Relaxed structures: GeSbF5

In GeSbF5, one Sb atom in 4 (site 2 of 2) was replaced by As or Sn. All runs used one cell of 28 atoms, in which the atoms and the lattice relaxed.

As substituting for Sb (site 2 of 2) in GeSbF5 (P1), 1 in 4, relaxed in rVV10:
28
Lattice="2.6193 -6.8145 -0.0632 2.113 3.74 5.9843 -6.8512 -2.6093 5.0741" pbc="T T T"
F 0.977 -4.621 1.042
As -0.637 -3.912 1.391
F 0.202 -2.327 1.704
F 0.106 -6.403 2.896
F 0.203 0.718 2.898
Ge 2.217 -2.058 3.595
F -0.038 -3.957 4.108
F -0.893 -1.374 4.23
F 2.674 -3.822 4.319
Sb -1.131 0.742 4.37
F -2.138 -5.796 5.087
F -5.445 -1.557 5.521
Ge -0.963 -3.012 5.552
F 1.265 0.279 5.617
F -2.837 -0.669 5.875
Ge 4.453 -3.206 6.052
F 0.691 -2.406 6.219
Sb -1.895 -6.918 6.78
F -3.697 -5.132 7.095
F -0.496 -5.189 7.215
F -0.441 1.684 7.32
F -3.429 -2.001 8.195
F -0.837 -2.679 8.511
Ge -1.688 2.044 8.668
F -1.31 -0.13 9.089
F -2.766 -4.299 9.648
Sb -2.138 -1.895 9.769
F -3.906 0.102 9.947

Sn substituting for Sb (site 2 of 2) in GeSbF5 (P1), 1 in 4, spin-polarized, relaxed in rVV10:
28
Lattice="2.7646 -6.7216 -0.2941 2.0174 3.827 6.0334 -6.8841 -2.2486 4.972" pbc="T T T"
Ge -0.094 -0.156 0.108
F 0.54 -2.441 1.683
F 0.177 -5.724 2.419
F 0.022 1.01 2.803
Ge 1.997 -1.821 3.026
F -3.334 -3.14 3.666
F -0.328 -3.655 4.037
F 2.506 -3.53 4.023
F -1.151 -1.096 4.075
Sb -1.129 1.092 4.426
F -2.085 -5.862 4.842
F 0.78 0.585 5.295
Ge -1.262 -2.714 5.378
F -5.158 -1.856 5.833
F 0.567 -2.107 6.064
F 3.01 -0.739 6.104
F -2.772 -0.495 6.055
F -3.62 -4.604 6.728
Sb -4.475 -0.048 6.995
F -0.438 -4.986 7.093
Sn 1.299 -0.37 7.205
F -0.468 1.672 7.367
F -3.48 -1.782 8.256
F -0.805 -1.518 8.28
Ge -1.685 2.337 8.662
F -1.889 -3.704 9.507
Sb -2.092 -1.571 9.843
F -4.062 0.384 9.818
